Relaxed structures: ZrPtCuAl

One point defect at a time was put into ZrPtCuAl: Al vacancy; Cu vacancy. The perfect cell has 32 atoms. Its lattice was held, and the atoms relaxed.

ZrPtCuAl (F-43m), relaxed in PBEsol (VASP):
{"group": "F-43m", "cell": {"a": 6.303}, "sites": [["Al", "4b", 0, 0, 0.5], ["Cu", "4c", 0.25, 0.25, 0.25], ["Pt", "4d", 0.25, 0.25, 0.75], ["Zr", "4a", 0, 0, 0]]}

ZrPtCuAl (F-43m), relaxed in mBEEF (VASP):
{"group": "F-43m", "cell": {"a": 6.297}, "sites": [["Al", "4b", 0, 0, 0.5], ["Cu", "4c", 0.25, 0.25, 0.25], ["Pt", "4d", 0.25, 0.25, 0.75], ["Zr", "4a", 0, 0, 0]]}

A neutral Al vacancy in ZrPtCuAl (F-43m), 32-atom cell, relaxed in r2SCAN (VASP):
31
Lattice="0 6.3348 6.3348 6.3348 0 6.3348 6.3348 6.3348 0" pbc="T T T"
Zr 3.145 3.212 0.089
Cu 1.435 1.648 1.573
Cu 4.57 4.892 1.76
Zr 3.11 0.149 3.22
Cu 3.167 3.118 3.163
Zr 6.242 3.212 3.185
Al 6.279 6.405 3.182
Zr 0.092 3.298 3.266
Cu 7.935 4.75 4.731
Cu 4.763 8.018 4.711
Pt 4.729 4.842 4.765
Cu 4.758 1.648 4.895
Pt 7.797 7.92 4.868
Zr 3.065 3.298 6.238
Zr 6.318 12.607 6.347
Al 6.261 3.219 6.404
Zr 6.285 6.311 6.381
Al 3.125 6.407 6.411
Al 9.483 6.405 6.387
Al 6.262 9.533 6.403
Pt 7.9 4.842 7.936
Pt 4.792 7.876 7.873
Cu 7.954 8.018 7.902
Pt 11.029 7.997 7.971
Pt 7.92 11.116 7.979
Cu 4.587 4.693 8.078
Al 6.254 6.407 9.54
Al 9.443 9.523 9.557
Zr 9.348 6.356 9.652
Pt 11.021 11.116 11.079
Pt 7.819 7.994 11.181

A neutral Al vacancy in ZrPtCuAl (F-43m), 32-atom cell, relaxed in PBEsol (VASP):
31
Lattice="0 6.3035 6.3035 6.3035 0 6.3035 6.3035 6.3035 0" pbc="T T T"
Zr 3.134 3.194 0.084
Cu 1.433 1.644 1.553
Cu 4.538 4.854 1.761
Zr 3.094 0.157 3.205
Cu 3.14 3.099 3.159
Zr 6.215 3.194 3.164
Al 6.25 6.373 3.161
Zr 0.103 3.284 3.25
Cu 7.891 4.733 4.711
Pt 4.711 4.817 4.731
Cu 4.751 7.978 4.682
Cu 4.746 1.644 4.866
Pt 7.752 7.871 4.85
Zr 3.049 3.284 6.196
Zr 6.283 12.539 6.319
Al 6.225 3.212 6.377
Zr 6.244 6.277 6.358
Al 3.107 6.37 6.372
Al 9.442 6.373 6.353
Al 6.234 9.494 6.369
Pt 4.761 7.847 7.842
Pt 7.872 4.817 7.892
Cu 7.92 7.978 7.852
Pt 10.973 7.961 7.933
Pt 7.889 11.062 7.945
Cu 4.555 4.661 8.048
Al 6.23 6.37 9.495
Al 9.391 9.466 9.514
Zr 9.298 6.328 9.608
Pt 10.961 11.062 11.017
Pt 7.771 7.96 11.135

A neutral Cu vacancy in ZrPtCuAl (F-43m), 32-atom cell, relaxed in r2SCAN (VASP):
{"group": "F-43m", "cell": {"a": 12.67}, "sites": [["Al", "16e", 0.1254, 0.1254, 0.3746], ["Al", "16e", 0.1266, 0.1266, 0.8734], ["Cu", "4b", 0, 0, 0.5], ["Cu", "24g", 0.0071, 0.25, 0.25], ["Pt", "4c", 0.25, 0.25, 0.25], ["Pt", "4d", 0.25, 0.25, 0.75], ["Pt", "24f", 0, 0, 0.2502], ["Zr", "16e", 0.1201, 0.1201, 0.1201], ["Zr", "16e", 0.1254, 0.1254, 0.6254]]}

A neutral Cu vacancy in ZrPtCuAl (F-43m), 32-atom cell, relaxed in PBEsol (VASP):
{"group": "F-43m", "cell": {"a": 12.607}, "sites": [["Al", "16e", 0.1254, 0.1254, 0.3746], ["Al", "16e", 0.1262, 0.1262, 0.8738], ["Cu", "4b", 0, 0, 0.5], ["Cu", "24g", 0.0071, 0.25, 0.25], ["Pt", "4c", 0.25, 0.25, 0.25], ["Pt", "4d", 0.25, 0.25, 0.75], ["Pt", "24f", 0, 0, 0.2507], ["Zr", "16e", 0.1201, 0.1201, 0.1201], ["Zr", "16e", 0.1255, 0.1255, 0.6255]]}

A neutral Cu vacancy in ZrPtCuAl (F-43m), 32-atom cell, relaxed in mBEEF (VASP):
{"group": "F-43m", "cell": {"a": 12.593}, "sites": [["Al", "16e", 0.1258, 0.1258, 0.3742], ["Al", "16e", 0.1269, 0.1269, 0.8731], ["Cu", "4b", 0, 0, 0.5], ["Cu", "24g", 0.0068, 0.25, 0.25], ["Pt", "4c", 0.25, 0.25, 0.25], ["Pt", "4d", 0.25, 0.25, 0.75], ["Pt", "24f", 0, 0, 0.2504], ["Zr", "16e", 0.1197, 0.1197, 0.1197], ["Zr", "16e", 0.1252, 0.1252, 0.6252]]}
